Relaxed structures: Cu2SiSe3

In Cu2SiSe3, a fraction x of the Si atoms was replaced by Ge. Every composition used one cell of 12 atoms with 2 of these sites, and the atoms and the lattice relaxed.

Cu2SiSe3 (Cmc21), relaxed in PBEsol (GPAW):
{"group": "Cmc2_1", "cell": {"a": 11.502, "b": 6.683, "c": 6.374}, "sites": [["Cu", "8b", 0.1626, 0.1646, 0.501], ["Se", "4a", 0, 0.3366, 0.6511], ["Se", "8b", 0.1658, 0.1716, 0.1289], ["Si", "4a", 0, 0.3294, 0.0296]]}

Cu4SiGeSe6 (Cm), relaxed in HSE06 (VASP):
{"group": "Cm", "cell": {"a": 6.803, "b": 11.715, "c": 6.454, "beta": 90.25}, "sites": [["Cu", "4b", 0.1631, 0.1625, 0.5022], ["Cu", "4b", 0.3364, 0.3357, 0.0017], ["Ge", "2a", 0.1698, 0.5, 0.5291], ["Se", "2a", 0.1559, 0.5, 0.143], ["Se", "2a", 0.3344, 0, 0.6593], ["Se", "4b", 0.1767, 0.1609, 0.1277], ["Se", "4b", 0.3292, 0.3327, 0.6285], ["Si", "2a", 0.3292, 0, 0.0289]]}

Cu4SiGeSe6 (Cm), relaxed in PBEsol (GPAW):
{"group": "Cm", "cell": {"a": 6.72, "b": 11.592, "c": 6.425, "beta": 90.37}, "sites": [["Cu", "4b", 0.165, 0.1639, 0.5026], ["Cu", "4b", 0.3351, 0.3351, 0.0014], ["Ge", "2a", 0.1709, 0.5, 0.5275], ["Se", "2a", 0.163, 0.5, 0.1355], ["Se", "2a", 0.3249, 0, 0.6542], ["Se", "4b", 0.1717, 0.1648, 0.1317], ["Se", "4b", 0.3354, 0.3288, 0.6326], ["Si", "2a", 0.3265, 0, 0.027]]}

Cu4SiGeSe6 (Cm), relaxed in r2SCAN (VASP):
{"group": "Cm", "cell": {"a": 6.755, "b": 11.645, "c": 6.449, "beta": 90.38}, "sites": [["Cu", "4b", 0.164, 0.1636, 0.503], ["Cu", "4b", 0.3353, 0.335, 0.0012], ["Ge", "2a", 0.1707, 0.5, 0.5277], ["Se", "2a", 0.1606, 0.5, 0.1372], ["Se", "2a", 0.3281, 0, 0.6564], ["Se", "4b", 0.1741, 0.1627, 0.1306], ["Se", "4b", 0.3331, 0.3304, 0.6314], ["Si", "2a", 0.3277, 0, 0.0271]]}

Cu2GeSe3 (Cmc21), relaxed in HSE06 (VASP):
{"group": "Cmc2_1", "cell": {"a": 11.806, "b": 6.843, "c": 6.505}, "sites": [["Cu", "8b", 0.1645, 0.164, 0.5025], ["Ge", "4a", 0, 0.3274, 0.0279], ["Se", "4a", 0, 0.335, 0.646], ["Se", "8b", 0.1663, 0.1704, 0.1307]]}

Cu2GeSe3 (Cmc21), relaxed in PBEsol (GPAW):
{"group": "Cmc2_1", "cell": {"a": 11.682, "b": 6.761, "c": 6.467}, "sites": [["Cu", "8b", 0.166, 0.1651, 0.5032], ["Ge", "4a", 0, 0.3265, 0.0254], ["Se", "4a", 0, 0.3249, 0.6384], ["Se", "8b", 0.1702, 0.1651, 0.135]]}
